Relaxed structures from a DFT study of Si on Ge's site in Ge (Fd-3m); neutral

They can include metastable forms, forms that only their symmetry keeps from distorting, and reference structures, such as a clean host or a free molecule. Many lattices were held, and may come from another functional.

A supercell with the defect (63 Ge and 1 Si atoms), relaxed in r2SCAN:
64
Lattice="0 0 11.3609 0 -11.3609 0 11.3609 0 0" pbc="T T T"
Si 0.71 -10.652 0.709
Ge 6.391 -10.651 0.71
Ge 3.543 -7.818 0.708
Ge 9.238 -7.818 0.709
Ge 0.71 -4.971 0.71
Ge 6.391 -4.971 0.71
Ge 3.544 -2.125 0.709
Ge 9.237 -2.125 0.71
Ge 10.673 -9.254 2.107
Ge 4.969 -9.23 2.13
Ge 2.13 -6.391 2.131
Ge 7.814 -6.394 2.131
Ge 4.966 -3.546 2.13
Ge 10.65 -3.55 2.131
Ge 2.106 -0.688 2.107
Ge 7.81 -0.71 2.131
Ge 3.543 -10.652 3.542
Ge 9.238 -10.652 3.543
Ge 0.71 -7.818 3.543
Ge 6.391 -7.812 3.549
Ge 3.55 -4.971 3.549
Ge 9.231 -4.971 3.55
Ge 0.71 -2.125 3.543
Ge 6.391 -2.13 3.55
Ge 2.13 -9.23 4.97
Ge 7.814 -9.23 4.967
Ge 4.97 -6.39 4.971
Ge 10.651 -6.393 4.968
Ge 2.129 -3.546 4.967
Ge 7.81 -3.55 4.971
Ge 4.966 -0.709 4.967
Ge 10.65 -0.71 4.97
Ge 0.71 -10.651 6.39
Ge 6.391 -10.651 6.39
Ge 3.551 -7.812 6.39
Ge 9.231 -7.811 6.39
Ge 0.711 -4.971 6.39
Ge 6.391 -4.971 6.39
Ge 3.551 -2.13 6.389
Ge 9.232 -2.13 6.39
Ge 4.966 -9.231 7.815
Ge 10.65 -9.23 7.811
Ge 2.129 -6.394 7.815
Ge 7.81 -6.39 7.811
Ge 4.97 -3.55 7.811
Ge 10.651 -3.546 7.815
Ge 2.13 -0.71 7.811
Ge 7.814 -0.709 7.815
Ge 3.544 -10.652 9.236
Ge 9.238 -10.651 9.237
Ge 0.71 -7.818 9.236
Ge 6.391 -7.811 9.231
Ge 3.551 -4.971 9.23
Ge 9.231 -4.971 9.23
Ge 0.711 -2.124 9.237
Ge 6.391 -2.13 9.23
Ge 2.105 -9.254 10.673
Ge 7.81 -9.23 10.651
Ge 4.966 -6.393 10.652
Ge 10.65 -6.39 10.651
Ge 2.13 -3.55 10.651
Ge 7.813 -3.547 10.652
Ge 4.969 -0.71 10.651
Ge 10.673 -0.688 10.674

A supercell with the defect (215 Ge and 1 Si atoms), relaxed in r2SCAN:
216
Lattice="0 0 17.0413 0 -17.0413 0 17.0413 0 0" pbc="T T T"
Si 0.711 -16.333 0.708
Ge 6.39 -16.332 0.709
Ge 12.073 -16.332 0.709
Ge 3.543 -13.5 0.709
Ge 9.231 -13.492 0.709
Ge 14.919 -13.5 0.709
Ge 0.711 -10.653 0.709
Ge 6.388 -10.655 0.709
Ge 12.075 -10.655 0.709
Ge 3.551 -7.811 0.709
Ge 9.231 -7.811 0.709
Ge 14.912 -7.811 0.709
Ge 0.711 -4.97 0.709
Ge 6.388 -4.967 0.71
Ge 12.075 -4.967 0.709
Ge 3.543 -2.123 0.71
Ge 9.231 -2.13 0.709
Ge 14.92 -2.123 0.71
Ge 4.969 -14.91 2.131
Ge 10.651 -14.911 2.131
Ge 16.355 -14.936 2.106
Ge 2.13 -12.071 2.131
Ge 7.81 -12.071 2.131
Ge 13.496 -12.076 2.13
Ge 4.969 -9.23 2.131
Ge 10.652 -9.232 2.13
Ge 16.331 -9.23 2.13
Ge 2.129 -6.389 2.131
Ge 7.808 -6.388 2.13
Ge 13.491 -6.39 2.131
Ge 4.964 -3.544 2.131
Ge 10.65 -3.549 2.131
Ge 16.33 -3.549 2.131
Ge 2.105 -0.686 2.107
Ge 7.809 -0.709 2.13
Ge 13.491 -0.71 2.131
Ge 3.542 -16.332 3.541
Ge 9.231 -16.332 3.549
Ge 14.919 -16.332 3.541
Ge 0.711 -13.5 3.541
Ge 6.391 -13.492 3.549
Ge 12.073 -13.492 3.549
Ge 3.551 -10.652 3.549
Ge 9.231 -10.652 3.549
Ge 14.913 -10.652 3.549
Ge 0.711 -7.811 3.549
Ge 6.391 -7.811 3.549
Ge 12.072 -7.811 3.549
Ge 3.55 -4.97 3.549
Ge 9.231 -4.971 3.549
Ge 14.912 -4.971 3.55
Ge 0.71 -2.123 3.541
Ge 6.39 -2.13 3.549
Ge 12.072 -2.131 3.55
Ge 2.13 -14.91 4.97
Ge 7.81 -14.911 4.97
Ge 13.496 -14.911 4.965
Ge 4.97 -12.07 4.971
Ge 10.651 -12.071 4.971
Ge 16.331 -12.076 4.965
Ge 2.129 -9.23 4.97
Ge 7.81 -9.23 4.971
Ge 13.491 -9.231 4.97
Ge 4.969 -6.389 4.971
Ge 10.65 -6.39 4.971
Ge 16.331 -6.39 4.971
Ge 2.129 -3.543 4.965
Ge 7.809 -3.549 4.97
Ge 13.49 -3.55 4.971
Ge 4.964 -0.709 4.965
Ge 10.65 -0.709 4.971
Ge 16.33 -0.71 4.97
Ge 0.711 -16.332 6.389
Ge 6.388 -16.332 6.386
Ge 12.075 -16.332 6.386
Ge 3.551 -13.492 6.389
Ge 9.232 -13.492 6.389
Ge 14.913 -13.492 6.389
Ge 0.711 -10.655 6.386
Ge 6.391 -10.652 6.39
Ge 12.072 -10.652 6.39
Ge 3.551 -7.811 6.389
Ge 9.231 -7.811 6.39
Ge 14.912 -7.811 6.39
Ge 0.711 -4.967 6.386
Ge 6.391 -4.971 6.39
Ge 12.072 -4.971 6.39
Ge 3.55 -2.13 6.389
Ge 9.231 -2.13 6.389
Ge 14.912 -2.131 6.39
Ge 4.969 -14.911 7.811
Ge 10.652 -14.911 7.81
Ge 16.331 -14.911 7.811
Ge 2.129 -12.071 7.811
Ge 7.81 -12.071 7.811
Ge 13.491 -12.071 7.811
Ge 4.969 -9.23 7.811
Ge 10.65 -9.23 7.811
Ge 16.331 -9.232 7.81
Ge 2.129 -6.388 7.81
Ge 7.81 -6.39 7.811
Ge 13.491 -6.39 7.811
Ge 4.969 -3.549 7.811
Ge 10.65 -3.549 7.811
Ge 16.331 -3.549 7.811
Ge 2.129 -0.709 7.811
Ge 7.808 -0.709 7.81
Ge 13.491 -0.709 7.811
Ge 3.551 -16.332 9.23
Ge 9.231 -16.332 9.23
Ge 14.912 -16.332 9.23
Ge 0.711 -13.492 9.23
Ge 6.391 -13.492 9.23
Ge 12.072 -13.492 9.23
Ge 3.551 -10.652 9.23
Ge 9.231 -10.652 9.23
Ge 14.912 -10.652 9.23
Ge 0.711 -7.811 9.23
Ge 6.391 -7.811 9.23
Ge 12.072 -7.811 9.23
Ge 3.551 -4.971 9.23
Ge 9.231 -4.971 9.23
Ge 14.912 -4.971 9.23
Ge 0.711 -2.131 9.23
Ge 6.391 -2.13 9.23
Ge 12.072 -2.13 9.23
Ge 2.129 -14.911 10.652
Ge 7.808 -14.911 10.653
Ge 13.491 -14.911 10.652
Ge 4.969 -12.071 10.652
Ge 10.65 -12.071 10.651
Ge 16.331 -12.071 10.652
Ge 2.129 -9.232 10.653
Ge 7.81 -9.23 10.652
Ge 13.491 -9.23 10.651
Ge 4.969 -6.39 10.651
Ge 10.65 -6.39 10.652
Ge 16.331 -6.388 10.653
Ge 2.129 -3.549 10.652
Ge 7.81 -3.549 10.651
Ge 13.491 -3.549 10.652
Ge 4.969 -0.709 10.652
Ge 10.652 -0.709 10.653
Ge 16.331 -0.709 10.652
Ge 0.711 -16.332 12.071
Ge 6.388 -16.332 12.074
Ge 12.075 -16.332 12.074
Ge 3.55 -13.492 12.072
Ge 9.231 -13.492 12.07
Ge 14.912 -13.492 12.07
Ge 0.711 -10.655 12.074
Ge 6.391 -10.652 12.07
Ge 12.072 -10.652 12.07
Ge 3.551 -7.811 12.071
Ge 9.231 -7.811 12.07
Ge 14.912 -7.811 12.071
Ge 0.711 -4.968 12.074
Ge 6.391 -4.971 12.07
Ge 12.072 -4.971 12.07
Ge 3.551 -2.131 12.07
Ge 9.231 -2.13 12.071
Ge 14.912 -2.13 12.071
Ge 4.964 -14.911 13.498
Ge 10.65 -14.911 13.492
Ge 16.33 -14.911 13.492
Ge 2.129 -12.076 13.498
Ge 7.809 -12.071 13.492
Ge 13.49 -12.07 13.492
Ge 4.969 -9.231 13.492
Ge 10.65 -9.23 13.492
Ge 16.331 -9.23 13.492
Ge 2.129 -6.39 13.492
Ge 7.81 -6.39 13.492
Ge 13.491 -6.389 13.492
Ge 4.97 -3.55 13.492
Ge 10.651 -3.549 13.492
Ge 16.331 -3.544 13.497
Ge 2.13 -0.71 13.492
Ge 7.809 -0.709 13.492
Ge 13.496 -0.709 13.498
Ge 3.543 -16.332 14.918
Ge 9.231 -16.332 14.911
Ge 14.92 -16.331 14.918
Ge 0.71 -13.5 14.918
Ge 6.39 -13.492 14.911
Ge 12.072 -13.492 14.91
Ge 3.55 -10.652 14.911
Ge 9.231 -10.652 14.911
Ge 14.912 -10.652 14.91
Ge 0.711 -7.811 14.911
Ge 6.391 -7.811 14.911
Ge 12.072 -7.811 14.911
Ge 3.551 -4.971 14.911
Ge 9.231 -4.971 14.911
Ge 14.912 -4.97 14.911
Ge 0.711 -2.124 14.918
Ge 6.391 -2.131 14.911
Ge 12.073 -2.13 14.911
Ge 7.809 -14.911 16.332
Ge 13.491 -14.91 16.331
Ge 4.964 -12.076 16.332
Ge 10.65 -12.071 16.332
Ge 16.33 -12.071 16.332
Ge 2.129 -9.23 16.332
Ge 7.808 -9.232 16.332
Ge 13.491 -9.23 16.332
Ge 4.969 -6.389 16.332
Ge 10.652 -6.388 16.332
Ge 16.331 -6.39 16.332
Ge 2.13 -3.549 16.332
Ge 7.809 -3.549 16.332
Ge 13.496 -3.544 16.332
Ge 4.968 -0.71 16.332
Ge 10.65 -0.709 16.332
Ge 2.105 -14.934 16.355
Ge 16.354 -0.686 16.355

A supercell with the defect (63 Ge and 1 Si atoms), relaxed in HSE06 with r2SCAN's correction to the forces for the k-mesh:
64
Lattice="0 0 11.3504 0 -11.3504 0 11.3504 0 0" pbc="T T T"
Si 0.71 -10.642 0.709
Ge 6.385 -10.642 0.708
Ge 3.541 -7.812 0.708
Ge 9.229 -7.811 0.708
Ge 0.71 -4.967 0.708
Ge 6.385 -4.967 0.709
Ge 3.541 -2.123 0.708
Ge 9.23 -2.123 0.708
Ge 4.964 -9.222 2.129
Ge 10.662 -9.244 2.106
Ge 2.127 -6.385 2.129
Ge 7.806 -6.388 2.129
Ge 4.961 -3.542 2.129
Ge 10.64 -3.546 2.129
Ge 2.104 -0.687 2.106
Ge 7.803 -0.709 2.129
Ge 3.541 -10.642 3.539
Ge 9.23 -10.642 3.539
Ge 0.71 -7.811 3.539
Ge 6.386 -7.805 3.546
Ge 3.548 -4.967 3.546
Ge 9.223 -4.967 3.546
Ge 0.71 -2.123 3.539
Ge 6.385 -2.129 3.546
Ge 2.127 -9.222 4.966
Ge 7.806 -9.222 4.963
Ge 4.965 -6.384 4.967
Ge 10.641 -6.387 4.963
Ge 2.127 -3.543 4.963
Ge 7.802 -3.546 4.967
Ge 4.961 -0.708 4.963
Ge 10.64 -0.709 4.966
Ge 0.71 -10.642 6.383
Ge 6.385 -10.642 6.384
Ge 3.547 -7.805 6.384
Ge 9.223 -7.805 6.383
Ge 0.71 -4.967 6.384
Ge 6.385 -4.967 6.384
Ge 3.548 -2.129 6.383
Ge 9.223 -2.129 6.384
Ge 4.961 -9.222 7.808
Ge 10.64 -9.221 7.804
Ge 2.127 -6.387 7.808
Ge 7.802 -6.384 7.804
Ge 4.965 -3.546 7.804
Ge 10.641 -3.542 7.808
Ge 2.127 -0.709 7.804
Ge 7.806 -0.708 7.808
Ge 3.541 -10.642 9.228
Ge 9.23 -10.641 9.228
Ge 0.71 -7.811 9.228
Ge 6.385 -7.804 9.222
Ge 3.548 -4.967 9.222
Ge 9.223 -4.966 9.221
Ge 0.71 -2.122 9.228
Ge 6.386 -2.129 9.221
Ge 7.803 -9.221 10.642
Ge 4.961 -6.387 10.643
Ge 10.64 -6.384 10.641
Ge 2.127 -3.546 10.641
Ge 7.806 -3.543 10.642
Ge 4.964 -0.709 10.641
Ge 2.104 -9.245 10.664
Ge 10.663 -0.686 10.664

A supercell with the defect (63 Ge and 1 Si atoms), relaxed in PBEsol with r2SCAN's correction to the forces for the k-mesh:
64
Lattice="0 0 11.4023 0 -11.4023 0 11.4023 0 0" pbc="T T T"
Si 0.713 -10.692 0.71
Ge 6.415 -10.691 0.712
Ge 3.556 -7.848 0.712
Ge 9.273 -7.847 0.711
Ge 0.714 -4.989 0.712
Ge 6.414 -4.99 0.712
Ge 3.557 -2.132 0.712
Ge 9.272 -2.132 0.712
Ge 4.987 -9.264 2.139
Ge 10.714 -9.289 2.113
Ge 2.137 -6.414 2.139
Ge 7.842 -6.417 2.138
Ge 4.984 -3.559 2.139
Ge 10.689 -3.562 2.139
Ge 2.111 -0.687 2.113
Ge 7.839 -0.712 2.139
Ge 3.556 -10.691 3.554
Ge 9.273 -10.691 3.555
Ge 0.713 -7.848 3.555
Ge 6.415 -7.84 3.562
Ge 3.564 -4.989 3.562
Ge 9.265 -4.99 3.562
Ge 0.713 -2.132 3.555
Ge 6.414 -2.138 3.562
Ge 2.137 -9.264 4.988
Ge 7.842 -9.264 4.985
Ge 4.988 -6.413 4.99
Ge 10.689 -6.417 4.986
Ge 2.137 -3.559 4.986
Ge 7.838 -3.563 4.989
Ge 4.983 -0.711 4.985
Ge 10.689 -0.712 4.989
Ge 0.714 -10.69 6.413
Ge 6.414 -10.69 6.413
Ge 3.564 -7.84 6.413
Ge 9.265 -7.84 6.413
Ge 0.714 -4.99 6.413
Ge 6.415 -4.989 6.413
Ge 3.564 -2.139 6.413
Ge 9.265 -2.138 6.413
Ge 4.984 -9.263 7.844
Ge 10.689 -9.263 7.84
Ge 2.137 -6.417 7.843
Ge 7.838 -6.413 7.84
Ge 4.988 -3.563 7.84
Ge 10.689 -3.559 7.843
Ge 2.137 -0.712 7.84
Ge 7.841 -0.711 7.843
Ge 3.557 -10.69 9.271
Ge 9.272 -10.69 9.27
Ge 0.713 -7.847 9.271
Ge 6.414 -7.84 9.264
Ge 3.564 -4.99 9.264
Ge 9.265 -4.989 9.264
Ge 0.713 -2.132 9.27
Ge 6.415 -2.139 9.264
Ge 2.111 -9.289 10.715
Ge 7.839 -9.263 10.69
Ge 4.983 -6.417 10.691
Ge 10.689 -6.413 10.69
Ge 2.137 -3.562 10.69
Ge 7.841 -3.559 10.691
Ge 4.988 -0.712 10.69
Ge 10.712 -0.688 10.714
